Relaxed structures: Ti2InN

Hydrostatic pressure was applied to Ti2InN. The atoms and the lattice relaxed at each pressure.

Ti2InN (P63/mmc), at 3 GPa, relaxed in PBEsol (VASP):
{"group": "P6_3/mmc", "cell": {"a": 3.033, "c": 13.821}, "sites": [["In", "2c", "1/3", "2/3", 0.25], ["N", "2a", 0, 0, 0], ["Ti", "4f", "1/3", "2/3", 0.5799]]}

Ti2InN (P63/mmc), at 6 GPa, relaxed in PBEsol (VASP):
{"group": "P6_3/mmc", "cell": {"a": 3.014, "c": 13.754}, "sites": [["In", "2c", "1/3", "2/3", 0.25], ["N", "2a", 0, 0, 0], ["Ti", "4f", "1/3", "2/3", 0.5805]]}

Ti2InN (P63/mmc), at 9 GPa, relaxed in PBEsol (VASP):
{"group": "P6_3/mmc", "cell": {"a": 2.997, "c": 13.689}, "sites": [["In", "2c", "1/3", "2/3", 0.25], ["N", "2a", 0, 0, 0], ["Ti", "4f", "1/3", "2/3", 0.5809]]}

Ti2InN (P63/mmc), at 12 GPa, relaxed in PBEsol (VASP):
{"group": "P6_3/mmc", "cell": {"a": 2.981, "c": 13.627}, "sites": [["In", "2c", "1/3", "2/3", 0.25], ["N", "2a", 0, 0, 0], ["Ti", "4f", "1/3", "2/3", 0.5813]]}
